Crystal record: Ca2La4Sn2ON (I4/mmm)

This crystal was built from CaLa2SnN (P4/mmm) by replacing 50% of the N by C in an ordered pattern, then replacing C by O.

Structure relaxed by r2SCAN in our DFT code. Relaxed separately: the hybrid HSE06 (our DFT code), PBEsol (our DFT code) and the machine-learned potential SevenNet-l3i5.

Computing times, on virtual CPUs of a shared AMD EPYC server
Method | k-points | One run
r2SCAN (our DFT code) | 6×6×6 | 72 s on 1 CPU
PBEsol (our DFT code) | 6×6×6 | 39 s on 1 CPU
r2SCAN (our DFT code, second run) | 6×6×6 | 48 s on 1 CPU
MS0 (VASP) | 6×6×6 | not given
HSE06 (our DFT code) | 6×6×6 | 64 s on 8 CPUs
SevenNet-l3i5 | n/a | under 1 s on 1 CPU
One run is the wall time to compute the 10-atom cell from scratch, at fixed geometry with those k-points, plus any analysis of its bands, orbitals and charges, which differs between methods.

HSE06 tends to make a metal's bands too wide and its moments too large, so a GGA is often nearer to measurement. The density of states is a broadened average over interpolated bands, and can be 20% or more from the value at the Fermi level itself.

{"space_group": "I4/mmm (No. 139)", "abc_angstrom": [7.174, 7.174, 9.828], "angles": [90, 90, 90], "sites": [["O", "2b", 0, 0, 0.5], ["N", "2a", 0, 0, 0], ["Ca", "4e", 0, 0, 0.2513], ["Sn", "4d", 0, 0.5, 0.25], ["La", "8h", 0.2466, 0.2466, 0]]}

At 0 K, r2SCAN finds no imaginary vibration at the zone centre, though SevenNet-l3i5 finds a vibration that is very soft or unstable.

Property | Method and value
Formation energy (eV/atom) | r2SCAN gives −1.416, HSE06 gives −1.326, PBEsol gives −1.330, SevenNet-l3i5 gives −1.325
Volume per atom (Å³) | r2SCAN gives 25.29, HSE06 gives 25.20, PBEsol gives 24.36, SevenNet-l3i5 gives 25.48
Bulk modulus (GPa) | HSE06 gives 70, PBEsol gives 71
Density of states at E_F (states/eV per atom) | r2SCAN gives 0.64, HSE06 gives 0.51, PBEsol gives 0.65
Shear modulus (GPa) | HSE06 gives 43, PBEsol gives 43
Debye temperature from elasticity (K) | HSE06 gives 303, PBEsol gives 302
Highest phonon at Γ (cm⁻¹) | r2SCAN gives 338, HSE06 gives 345, PBEsol gives 355, SevenNet-l3i5 gives 313

It has no band gap in r2SCAN, and the states at the Fermi level are mainly La d. It has none in HSE06 either.